Relaxed structures: LaB6

Shear strain was applied to LaB6 between [110] and [001]. The strain is the decrease of the right angle between them, in hundredths of a radian. Only the atoms relaxed in the strained cells.

LaB6 (Pm-3m), relaxed in PBE (GPAW):
{"group": "Pm-3m", "cell": {"a": 4.152}, "sites": [["B", "6f", 0.1998, 0.5, 0.5], ["La", "1a", 0, 0, 0]]}

LaB6 (Pm-3m), relaxed in rev-vdW-DF2 (VASP):
{"group": "Pm-3m", "cell": {"a": 4.143}, "sites": [["B", "6f", 0.1994, 0.5, 0.5], ["La", "1a", 0, 0, 0]]}

LaB6 (Pm-3m), +1.5% shear strain between [110] and [001], relaxed in PBE (GPAW):
{"group": "C2/m", "cell": {"a": 5.872, "b": 5.872, "c": 4.152, "beta": 90.86}, "sites": [["B", "4i", 0.0012, 0.5, 0.8002], ["B", "8j", 0.1501, 0.3499, 0.5012], ["La", "2a", 0, 0, 0]]}

LaB6 (Pm-3m), +1.5% shear strain between [110] and [001], relaxed in rev-vdW-DF2 (VASP):
{"group": "C2/m", "cell": {"a": 5.86, "b": 5.859, "c": 4.143, "beta": 90.86}, "sites": [["B", "4i", 0.0012, 0.5, 0.8006], ["B", "8j", 0.1503, 0.3497, 0.5012], ["La", "2a", 0, 0, 0]]}

LaB6 (Pm-3m), +3% shear strain between [110] and [001], relaxed in PBE (GPAW):
{"group": "C2/m", "cell": {"a": 5.873, "b": 5.872, "c": 4.153, "beta": 91.72}, "sites": [["B", "4i", 0.0025, 0.5, 0.8003], ["B", "8j", 0.1501, 0.3499, 0.5025], ["La", "2a", 0, 0, 0]]}

LaB6 (Pm-3m), +3% shear strain between [110] and [001], relaxed in rev-vdW-DF2 (VASP):
{"group": "C2/m", "cell": {"a": 5.86, "b": 5.859, "c": 4.144, "beta": 91.72}, "sites": [["B", "4i", 0.0025, 0.5, 0.8007], ["B", "8j", 0.1503, 0.3497, 0.5025], ["La", "2a", 0, 0, 0]]}

LaB6 (Pm-3m), +4.5% shear strain between [110] and [001], relaxed in PBE (GPAW):
{"group": "C2/m", "cell": {"a": 5.873, "b": 5.872, "c": 4.153, "beta": 92.58}, "sites": [["B", "4i", 0.0038, 0.5, 0.8003], ["B", "8j", 0.1501, 0.3499, 0.5038], ["La", "2a", 0, 0, 0]]}

LaB6 (Pm-3m), +4.5% shear strain between [110] and [001], relaxed in rev-vdW-DF2 (VASP):
{"group": "C2/m", "cell": {"a": 5.861, "b": 5.859, "c": 4.144, "beta": 92.58}, "sites": [["B", "4i", 0.0038, 0.5, 0.8007], ["B", "8j", 0.1503, 0.3496, 0.5038], ["La", "2a", 0, 0, 0]]}

LaB6 (Pm-3m), +4.5% shear strain between [110] and [001], relaxed in r2SCAN (GPAW):
{"group": "C2/m", "cell": {"a": 5.87, "b": 5.869, "c": 4.151, "beta": 92.58}, "sites": [["B", "4i", 0.0037, 0.5, 0.8001], ["B", "8j", 0.15, 0.35, 0.5037], ["La", "2a", 0, 0, 0]]}
